MoSn2 (I4/mmm)

This crystal was built from MoSi2 (P6222) by relaxing it anew from the MoSi2 type structure, then replacing Si by Sn.

Method
Our DFT code relaxed the cell in PBEsol, with our DFT code's soft PAW datasets, plane waves to 420 eV, Gaussian smearing of 0.1 eV. A copy was also relaxed with the machine-learned potential MACE-MPA-0, r2SCAN (our DFT code) and PBE (GPAW).

Computing times, on virtual CPUs of a shared Intel Xeon (Granite Rapids) server
Method | k-points | One run
PBEsol (our DFT code) | 14×14×14 | 68 s on 1 CPU
PBE (GPAW) | 14×14×14 | not given
r2SCAN (our DFT code) | 14×14×14 | 53 s on 1 CPU
MACE-MPA-0 | n/a | under 1 s on 1 CPU
One run is the wall time to compute the 3-atom cell from scratch, at fixed geometry with those k-points, plus any analysis of its bands, orbitals and charges, which differs between methods.

The density of states is a broadened average over interpolated bands, and can be 20% or more from the value at the Fermi level itself. The Fermi velocity is from interpolated bands, which at times puts it 10 to 20% too low.

Structure
{"space_group": "I4/mmm (No. 139)", "abc_angstrom": [3.564, 3.564, 9.026], "angles": [90, 90, 90], "sites": [["Sn", "4e", 0, 0, 0.3411], ["Mo", "2a", 0, 0, 0]]}

Properties
Property | PBEsol | MACE-MPA-0 | r2SCAN | PBE
Formation energy (eV/atom) | 0.040 | 0.230 | 0.163 | 0.130
Volume per atom (Å³) | 19.11 | 19.56 | 19.45 | 19.83
Bulk modulus (GPa) | 138 | 100 | n/a | n/a
Density of states at E_F (states/eV per atom) | 0.17 | n/a | 0.09 | 0.18
Shear modulus (GPa) | 97 | 42 | n/a | n/a
Debye temperature from elasticity (K) | 390 | 262 | n/a | n/a
Highest phonon at Γ (cm⁻¹) | 217 | 136 | 219 | n/a
Mean Fermi velocity (10⁵ m/s) | 3.2 | n/a | n/a | 2.9

It has no band gap in PBEsol, and the states at the Fermi level are mainly Mo d.

Stability
At 0 K, PBEsol finds no imaginary vibration at the zone centre. In PBEsol it is unstable against its elements.